Ta5NbAs2P4 (Cm)

Ta5NbAs2P4 was modelled from Nb3AsP2 (Cm; itself made from NbP by substitution) by rearranging the P and As atoms into a pattern of space group Cm, then replacing 83.3% of the Nb by Ta in an ordered pattern.

Structure relaxed by PBEsol in the program VASP. Relaxed separately: the machine-learned potential MACE-MPA-0.

Computing times, on virtual CPUs of a shared server
Method | k-points | One run
PBEsol (VASP) | 10×10×4 | 3.1 min on 6 CPUs
r2SCAN (VASP) | 10×10×4 | 5.3 min on 8 CPUs
MACE-MPA-0 | n/a | under 1 s on 1 CPU
One run is the wall time to compute the 12-atom cell from scratch, at fixed geometry with those k-points, plus any analysis of its bands, orbitals and charges, which differs between methods.

The formation energy's elemental references include orthorhombic P.

{"space_group": "Cm (No. 8)", "abc_angstrom": [11.861, 3.352, 10.068], "angles": [90, 106.34, 90], "sites": [["P", "2a", 0.0867, 0, 0.0302], ["P", "2a", 0.8372, 0, 0.4387], ["As", "2a", 0.0871, 0, 0.692], ["As", "2a", 0.8355, 0, 0.7759], ["P", "2a", 0.8371, 0, 0.1129], ["P", "2a", 0.0861, 0, 0.3563], ["Ta", "2a", 0.5033, 0, 0.1655], ["Nb", "2a", 0.2542, 0, 0.2484], ["Ta", "2a", 0.5024, 0, 0.4909], ["Ta", "2a", 0.2543, 0, 0.5718], ["Ta", "2a", 0.5073, 0, 0.8406], ["Ta", "2a", 0.2538, 0, 0.9249]]}

Nb has 6 P at 2.51 to 2.53 Å.

Method | Formation energy (eV/atom) | Volume per atom (Å³) | Bulk modulus (GPa)
PBEsol | −0.893 | 16.01 | n/a
MACE-MPA-0 | −0.763 | 16.14 | 207

It has no band gap in PBEsol.

At 0 K, MACE-MPA-0 finds no imaginary vibration in a supercell of 24 atoms.